Computed properties of CuGaC4P4 (P-43m)

This crystal was derived from CuBC4N4 (P-43m) by replacing B by Ga, then replacing N by P.

Method
Our DFT code relaxed the cell in r2SCAN, with our DFT code's soft PAW datasets, plane waves to 500 eV, Gaussian smearing of 0.02 eV. That geometry also served for the hybrid HSE06 (our DFT code). A copy was also relaxed with PBEsol (VASP).

Computing times, on virtual CPUs of a shared AMD EPYC server
Method | k-points | One run
r2SCAN (our DFT code) | 5×5×5 | 46 s on 1 CPU
PBEsol (VASP) | 5×5×5 | not given
r2SCAN+D3(BJ)-ATM (our DFT code) | 5×5×5 | 30 s on 1 CPU
HSE06 (our DFT code) | 3×3×3 | 63 s on 1 CPU
DD-r2SCANH (our DFT code) | 3×3×3 | 98 s on 2 CPUs
One run is the wall time to compute the 10-atom cell from scratch, at fixed geometry with those k-points, plus any analysis of its bands, orbitals and charges, which differs between methods. One run of DD-r2SCANH (our DFT code) leaves out the run for its permittivity.

A machine-learned potential finds that this structure, once disturbed, distorts and gains at least 10 meV per atom. The formation energy's elemental references include diamond-cubic C and orthorhombic P.

Structure
The crystal is cubic (P-43m). Its primitive cell in extended XYZ format, in Å:
10
Lattice="3.8348 5.4233 0 3.8348 -2.7116 4.6967 3.8348 -2.7116 -4.6967" pbc="T T T"
Ga 5.752 0 0
C 3.796 0 0
C 6.404 -1.845 0
C 6.404 0.922 1.598
C 6.404 0.922 -1.598
P 2.249 0 0
P 6.92 -3.303 0
P 6.92 1.651 2.86
P 6.92 1.651 -2.86
Cu 0 0 0

Stability
At 0 K, r2SCAN finds it unstable, with imaginary vibration at the zone centre (down to 35i cm⁻¹). In r2SCAN it is unstable against its elements.

Properties
Property | r2SCAN | HSE06 | PBEsol
Band gap (eV) | 3.16 | 3.99 | 2.85
Formation energy (eV/atom) | 1.052 | n/a | 1.215
Volume per atom (Å³) | 29.30 | n/a | 29.08
Mean static permittivity | 4.1 | n/a | n/a
Harmonic-mean electron mass (m_e) | 1.367 | n/a | 1.392

In r2SCAN the gap is indirect; the valence edge is mainly C p and P p; the conduction edge is mainly P p and C p. The hybrid DD-r2SCANH in our DFT code disagrees on the band gap, giving 5.15 eV.